Relaxed structures: MgCu4Bi

In MgCu4Bi, one Bi atom in 4 was replaced by As, Cd or Sn. All runs used one cell of 24 atoms, in which the atoms and the lattice relaxed.

MgCu4Bi (F-43m), relaxed in PBEsol (our DFT code):
{"group": "F-43m", "cell": {"a": 7.125}, "sites": [["Bi", "4c", 0.25, 0.25, 0.25], ["Cu", "16e", 0.1259, 0.1259, 0.6259], ["Mg", "4a", 0, 0, 0]]}

MgCu4Bi (F-43m), relaxed in SG4 (VASP):
{"group": "F-43m", "cell": {"a": 7.13}, "sites": [["Bi", "4c", 0.25, 0.25, 0.25], ["Cu", "16e", 0.1259, 0.1259, 0.6259], ["Mg", "4a", 0, 0, 0]]}

MgCu4Bi (F-43m), relaxed in HSE06 (our DFT code):
{"group": "F-43m", "cell": {"a": 7.235}, "sites": [["Bi", "4c", 0.25, 0.25, 0.25], ["Cu", "16e", 0.126, 0.126, 0.626], ["Mg", "4a", 0, 0, 0]]}

As substituting for Bi in MgCu4Bi (F-43m), 1 in 4, relaxed in r2SCAN (our DFT code):
{"group": "P-43m", "cell": {"a": 7.104}, "sites": [["As", "1a", 0, 0, 0], ["Bi", "3c", 0, 0.5, 0.5], ["Cu", "4e", 0.376, 0.376, 0.376], ["Cu", "12i", 0.1225, 0.1225, 0.3725], ["Mg", "4e", 0.2382, 0.2382, 0.7618]]}

As substituting for Bi in MgCu4Bi (F-43m), 1 in 4, relaxed in PBEsol (our DFT code):
{"group": "P-43m", "cell": {"a": 7.071}, "sites": [["As", "1a", 0, 0, 0], ["Bi", "3c", 0, 0.5, 0.5], ["Cu", "4e", 0.3758, 0.3758, 0.3758], ["Cu", "12i", 0.1225, 0.1225, 0.3721], ["Mg", "4e", 0.2389, 0.2389, 0.7611]]}

As substituting for Bi in MgCu4Bi (F-43m), 1 in 4, relaxed in SG4 (VASP):
{"group": "P-43m", "cell": {"a": 7.074}, "sites": [["As", "1a", 0, 0, 0], ["Bi", "3c", 0, 0.5, 0.5], ["Cu", "4e", 0.3757, 0.3757, 0.3757], ["Cu", "12i", 0.1225, 0.1225, 0.372], ["Mg", "4e", 0.2394, 0.2394, 0.7606]]}

As substituting for Bi in MgCu4Bi (F-43m), 1 in 4, relaxed in HSE06 (our DFT code):
{"group": "P-43m", "cell": {"a": 7.177}, "sites": [["As", "1a", 0, 0, 0], ["Bi", "3c", 0, 0.5, 0.5], ["Cu", "4e", 0.376, 0.376, 0.376], ["Cu", "12i", 0.1227, 0.1227, 0.3728], ["Mg", "4e", 0.2377, 0.2377, 0.7623]]}

Cd substituting for Bi in MgCu4Bi (F-43m), 1 in 4, relaxed in r2SCAN (our DFT code):
{"group": "P-43m", "cell": {"a": 7.098}, "sites": [["Bi", "3c", 0, 0.5, 0.5], ["Cd", "1a", 0, 0, 0], ["Cu", "4e", 0.3757, 0.3757, 0.3757], ["Cu", "12i", 0.1212, 0.1212, 0.3701], ["Mg", "4e", 0.2412, 0.2412, 0.7588]]}

Cd substituting for Bi in MgCu4Bi (F-43m), 1 in 4, relaxed in PBEsol (our DFT code):
{"group": "P-43m", "cell": {"a": 7.066}, "sites": [["Bi", "3c", 0, 0.5, 0.5], ["Cd", "1a", 0, 0, 0], ["Cu", "4e", 0.3756, 0.3756, 0.3756], ["Cu", "12i", 0.1215, 0.1215, 0.3704], ["Mg", "4e", 0.2411, 0.2411, 0.7589]]}

Cd substituting for Bi in MgCu4Bi (F-43m), 1 in 4, relaxed in SG4 (VASP):
{"group": "P-43m", "cell": {"a": 7.072}, "sites": [["Bi", "3c", 0, 0.5, 0.5], ["Cd", "1a", 0, 0, 0], ["Cu", "4e", 0.3755, 0.3755, 0.3755], ["Cu", "12i", 0.1217, 0.1217, 0.3708], ["Mg", "4e", 0.2415, 0.2415, 0.7585]]}

Cd substituting for Bi in MgCu4Bi (F-43m), 1 in 4, relaxed in HSE06 (our DFT code):
{"group": "P-43m", "cell": {"a": 7.171}, "sites": [["Bi", "3c", 0, 0.5, 0.5], ["Cd", "1a", 0, 0, 0], ["Cu", "4e", 0.3757, 0.3757, 0.3757], ["Cu", "12i", 0.1215, 0.1215, 0.3706], ["Mg", "4e", 0.2406, 0.2406, 0.7594]]}

Sn substituting for Bi in MgCu4Bi (F-43m), 1 in 4, relaxed in r2SCAN (our DFT code):
{"group": "P-43m", "cell": {"a": 7.118}, "sites": [["Bi", "3c", 0, 0.5, 0.5], ["Cu", "4e", 0.3754, 0.3754, 0.3754], ["Cu", "12i", 0.1214, 0.1214, 0.3708], ["Mg", "4e", 0.247, 0.247, 0.753], ["Sn", "1a", 0, 0, 0]]}

Sn substituting for Bi in MgCu4Bi (F-43m), 1 in 4, relaxed in PBEsol (our DFT code):
{"group": "P-43m", "cell": {"a": 7.087}, "sites": [["Bi", "3c", 0, 0.5, 0.5], ["Cu", "4e", 0.3753, 0.3753, 0.3753], ["Cu", "12i", 0.1217, 0.1217, 0.3712], ["Mg", "4e", 0.247, 0.247, 0.753], ["Sn", "1a", 0, 0, 0]]}

Sn substituting for Bi in MgCu4Bi (F-43m), 1 in 4, relaxed in SG4 (VASP):
{"group": "P-43m", "cell": {"a": 7.092}, "sites": [["Bi", "3c", 0, 0.5, 0.5], ["Cu", "4e", 0.3752, 0.3752, 0.3752], ["Cu", "12i", 0.1218, 0.1218, 0.3713], ["Mg", "4e", 0.2471, 0.2471, 0.7529], ["Sn", "1a", 0, 0, 0]]}

Sn substituting for Bi in MgCu4Bi (F-43m), 1 in 4, relaxed in HSE06 (our DFT code):
{"group": "P-43m", "cell": {"a": 7.191}, "sites": [["Bi", "3c", 0, 0.5, 0.5], ["Cu", "4e", 0.3754, 0.3754, 0.3754], ["Cu", "12i", 0.1215, 0.1215, 0.371], ["Mg", "4e", 0.2469, 0.2469, 0.7531], ["Sn", "1a", 0, 0, 0]]}
